Ga4AlP3Sb2 (Imm2)

The starting structure is that of GaP (F-43m), with 1/5 of the Ga replaced by Al and 2/5 of the P replaced by Sb in one ordered arrangement.

VASP relaxed the cell in r2SCAN, with PBE PAW potentials (Al, P, Ga_d, Sb), a 520 eV cutoff, Gaussian smearing of 0.1 eV. That geometry also served for the hybrid HSE06 (VASP). A copy was also relaxed with PBEsol (VASP).

Computing times, on virtual CPUs of a shared Intel Xeon server
Method | k-points | One run
r2SCAN (VASP) | 7×7×7 | 3.5 min on 4 CPUs
PBEsol (VASP) | 7×7×7 | 3.6 min on 2 CPUs
HSE06 (VASP) | 4×4×4 | 28 min on 16 CPUs
One run is the wall time to compute the 10-atom cell from scratch, at fixed geometry with those k-points, plus any analysis of its bands, orbitals and charges, which differs between methods.

Spin-orbit coupling is left out of the properties listed below, though the crystal holds Sb. The formation energy's elemental references include orthorhombic P.

Orthorhombic, Imm2 (No. 44), with a = 4.052 Å, b = 4.056 Å, c = 28.630 Å
Al 2a (0, 0, 0.4135)
P 2b (0, 1/2, 0.1412), 2b (1/2, 0, 0.0503), 2b (1/2, 0, 0.4589)
Ga 2a (0, 0, 0.0049), 2a (0, 0, 0.7996), 2a (0, 0, 0.1868), 2a (0, 0, 0.5957)
Sb 2b (0, 1/2, 0.3559), 2b (1/2, 0, 0.2434)

Al has 2 P at 2.41 and 2 Sb at 2.61 Å.

Property | Method and value
Band gap (eV) | r2SCAN gives 0.77, HSE06 gives 1.19, PBEsol gives 0.43
Formation energy (eV/atom) | r2SCAN gives −0.360, PBEsol gives −0.244
Volume per atom (Å³) | r2SCAN gives 23.53, PBEsol gives 23.35
Harmonic-mean electron mass (m_e) | PBEsol gives 0.130
Harmonic-mean hole mass (m_e) | r2SCAN gives 0.19, PBEsol gives 0.14

In r2SCAN the gap is direct; the valence edge is mainly Sb p.

At 0 K, the machine-learned potential PET-MAD-S 1.6 finds no imaginary vibration in a supercell of 40 atoms.